Relaxed structures: TiMoTe4

In TiMoTe4, one Te atom in 16 (next to 3 Mo) was replaced by Sb, I or Bi. All runs used one cell of 24 atoms, in which the atoms and the lattice relaxed.

TiMoTe4 (P-6m2), relaxed in rev-vdW-DF2 (Quantum ESPRESSO):
{"group": "P-6m2", "cell": {"a": 3.638, "c": 13.763}, "sites": [["Mo", "1a", 0, 0, 0], ["Te", "2g", 0, 0, 0.3691], ["Te", "2h", "1/3", "2/3", 0.1294], ["Ti", "1d", "1/3", "2/3", 0.5]]}

Sb substituting for Te (next to 3 Mo) in TiMoTe4 (P-6m2), 1 in 16, relaxed in rev-vdW-DF2 (Quantum ESPRESSO):
{"group": "P3m1", "cell": {"a": 7.298, "c": 13.608}, "sites": [["Mo", "1b", "1/3", "2/3", 0.0018], ["Mo", "3d", 0.3348, 0.1674, 0.001], ["Sb", "1a", 0, 0, 0.1317], ["Te", "1a", 0, 0, 0.8727], ["Te", "1b", "1/3", "2/3", 0.3665], ["Te", "1b", "1/3", "2/3", 0.6303], ["Te", "3d", 0.0012, 0.5006, 0.8706], ["Te", "3d", 0.3312, 0.1656, 0.3668], ["Te", "3d", 0.3341, 0.167, 0.6309], ["Te", "3d", 0.5003, 0.0005, 0.131], ["Ti", "1a", 0, 0, 0.5007], ["Ti", "3d", 0.5001, 0.0002, 0.4985]]}

I substituting for Te (next to 3 Mo) in TiMoTe4 (P-6m2), 1 in 16, relaxed in rev-vdW-DF2 (Quantum ESPRESSO):
{"group": "P3m1", "cell": {"a": 7.27, "c": 13.816}, "sites": [["I", "1a", 0, 0, 0.1306], ["Mo", "1b", "1/3", "2/3", 0.999], ["Mo", "3d", 0.3346, 0.1673, 0.0007], ["Te", "1a", 0, 0, 0.8706], ["Te", "1b", "1/3", "2/3", 0.3694], ["Te", "1b", "1/3", "2/3", 0.6305], ["Te", "3d", 0.0012, 0.5006, 0.1299], ["Te", "3d", 0.3332, 0.1666, 0.6301], ["Te", "3d", 0.3336, 0.1668, 0.3693], ["Te", "3d", 0.501, 0.0019, 0.8701], ["Ti", "1a", 0, 0, 0.4998], ["Ti", "3d", 0.0003, 0.5001, 0.5]]}

Bi substituting for Te (next to 3 Mo) in TiMoTe4 (P-6m2), 1 in 16, relaxed in rev-vdW-DF2 (Quantum ESPRESSO):
{"group": "P3m1", "cell": {"a": 7.303, "c": 13.647}, "sites": [["Bi", "1a", 0, 0, 0.1405], ["Mo", "1b", "1/3", "2/3", 0], ["Mo", "3d", 0.3363, 0.1682, 0.9991], ["Te", "1a", 0, 0, 0.8732], ["Te", "1b", "1/3", "2/3", 0.3672], ["Te", "1b", "1/3", "2/3", 0.6307], ["Te", "3d", 0.0005, 0.5003, 0.8695], ["Te", "3d", 0.3322, 0.1661, 0.368], ["Te", "3d", 0.3339, 0.1669, 0.631], ["Te", "3d", 0.5002, 0.0003, 0.1292], ["Ti", "1a", 0, 0, 0.501], ["Ti", "3d", 0.0002, 0.5001, 0.4991]]}
